Ti3V2Cr3 (Immm)

This crystal was derived from Ti3V2Mn3 (Immm) by replacing Mn by Cr.

r2SCAN: meta-GGA DFT (VASP), gave the structure
PBEsol: plane-wave DFT (VASP), relaxed for itself
MACE-MPA-0: machine-learned potential, relaxed for itself

Computing times, on virtual CPUs of a shared Intel Xeon server
Method | k-points | One run
r2SCAN (VASP) | 13×13×13 | 8.2 min on 16 CPUs
PBEsol (VASP) | 13×13×13 | 97 s on 16 CPUs
MACE-MPA-0 | n/a | under 1 s on 1 CPU
One run is the wall time to compute the 8-atom cell from scratch, at fixed geometry with those k-points, plus any analysis of its bands, orbitals and charges, which differs between methods.

The properties listed below are for a state with no moment on Cr. The density of states is a broadened average over interpolated bands, and can be 20% or more from the value at the Fermi level itself.

The crystal is orthorhombic (Immm). Its primitive cell in POSCAR format:
Ti3V2Cr3
1.0
-3.0159 0 0
0 4.451 0
1.5079 -2.2255 -8.2277
Ti V Cr
3 2 3
Direct
0 0 0
0.1211 0.6211 0.2421
0.8789 0.3789 0.7579
0.7599 0.7599 0.5197
0.2401 0.2401 0.4803
0.5 0.5 0
0.3657 0.8657 0.7314
0.6343 0.1343 0.2686

Property | r2SCAN | PBEsol | MACE-MPA-0
Formation energy (eV/atom) | 0.143 | 0.026 | 0.018
Volume per atom (Å³) | 13.81 | 13.39 | 13.86
Bulk modulus (GPa) | n/a | n/a | 136
Density of states at E_F (states/eV per atom) | 1.28 | 1.44 | n/a

It has no band gap in r2SCAN, and the states at the Fermi level are mainly Cr d and Ti d.

At 0 K, MACE-MPA-0 finds no imaginary vibration in a supercell of 64 atoms. In r2SCAN it is unstable against its elements.